Crystal record: Sn2TaSe3Te3 (P3m1)

Sn2TaSe3Te3 was built from Hf2VSe3Te3 (P3m1; itself made from HfSe2 by substitution) by replacing Hf by Sn, then replacing V by Ta.

GPAW relaxed the cell in PBE+D3(BJ), with GPAW's PBE PAW data sets, plane waves to 550 eV, Gaussian smearing of 0.1 eV, D3(BJ) dispersion. That geometry also served for r2SCAN+rVV10 (VASP). A copy was also relaxed with optB88-vdW (VASP).

Computing times, on virtual CPUs of a shared server
Method | k-points | One run
PBE+D3(BJ) (GPAW) | 10×10×2 | 3.3 min on 2 CPUs
optB88-vdW (VASP) | 10×10×2 | not given
r2SCAN+rVV10 (VASP) | 10×10×2 | not given
One run is the wall time to compute the 9-atom cell from scratch, at fixed geometry with those k-points, plus any analysis of its bands, orbitals and charges, which differs between methods.

The density of states is a broadened average over interpolated bands, and can be 20% or more from the value at the Fermi level itself.

The crystal is trigonal (P3m1). Its primitive cell in extended XYZ format, in Å:
9
Lattice="1.8953 -3.2827 0 1.8953 3.2827 0 0 0 18.881" pbc="T T T"
Ta 0 0 12.752
Se 1.895 1.094 8.133
Se 1.895 -1.094 16.988
Se 1.895 1.094 14.237
Te 1.895 -1.094 4.547
Te 1.895 1.094 1.684
Te 1.895 -1.094 10.959
Sn 0 0 18.598
Sn 0 0 6.507

Method | Formation energy (eV/atom) | Volume per atom (Å³) | Density of states at E_F (states/eV per atom)
PBE+D3(BJ) | −0.282 | 26.10 | 0.56
r2SCAN+rVV10 | n/a | n/a | 0.50
optB88-vdW | −0.263 | 28.02 | 0.61

It has no band gap in PBE+D3(BJ), and the states at the Fermi level are mainly Ta d and Te p.